Relaxed structures: AgLaNb2O7

In AgLaNb2O7 at 2.5 GPa, every La atom was replaced by Sc, In, Sb or Bi. Each began in the structure of AgLaNb2O7, and the atoms and the lattice relaxed at 2.5 GPa within its symmetry.

AgScNb2O7 (I-4m2), at 2.5 GPa, relaxed in PBEsol:
{"group": "I-4m2", "cell": {"a": 3.804, "c": 20.474}, "sites": [["Ag", "2d", 0, 0.5, 0.75], ["Nb", "4e", 0, 0, 0.3974], ["O", "2b", 0, 0, 0.5], ["O", "4e", 0, 0, 0.3094], ["O", "4f", 0, 0.5, 0.0779], ["O", "4f", 0, 0.5, 0.5791], ["Sc", "2a", 0, 0, 0]]}

AgInNb2O7 (I-4m2), at 2.5 GPa, relaxed in PBEsol:
{"group": "I-4m2", "cell": {"a": 3.83, "c": 20.533}, "sites": [["Ag", "2d", 0, 0.5, 0.75], ["In", "2a", 0, 0, 0], ["Nb", "4e", 0, 0, 0.3945], ["O", "2b", 0, 0, 0.5], ["O", "4e", 0, 0, 0.3067], ["O", "4f", 0, 0.5, 0.0824], ["O", "4f", 0, 0.5, 0.5865]]}

AgSbNb2O7 (I-4m2), at 2.5 GPa, relaxed in PBEsol:
{"group": "I-4m2", "cell": {"a": 3.842, "c": 20.752}, "sites": [["Ag", "2d", 0, 0.5, 0.75], ["Nb", "4e", 0, 0, 0.3938], ["O", "2b", 0, 0, 0.5], ["O", "4e", 0, 0, 0.3075], ["O", "4f", 0, 0.5, 0.0847], ["O", "4f", 0, 0.5, 0.586], ["Sb", "2a", 0, 0, 0]]}

AgBiNb2O7 (I-4m2), at 2.5 GPa, relaxed in PBEsol:
{"group": "I-4m2", "cell": {"a": 3.853, "c": 20.839}, "sites": [["Ag", "2d", 0, 0.5, 0.75], ["Bi", "2a", 0, 0, 0], ["Nb", "4e", 0, 0, 0.3929], ["O", "2b", 0, 0, 0.5], ["O", "4e", 0, 0, 0.307], ["O", "4f", 0, 0.5, 0.0862], ["O", "4f", 0, 0.5, 0.5874]]}
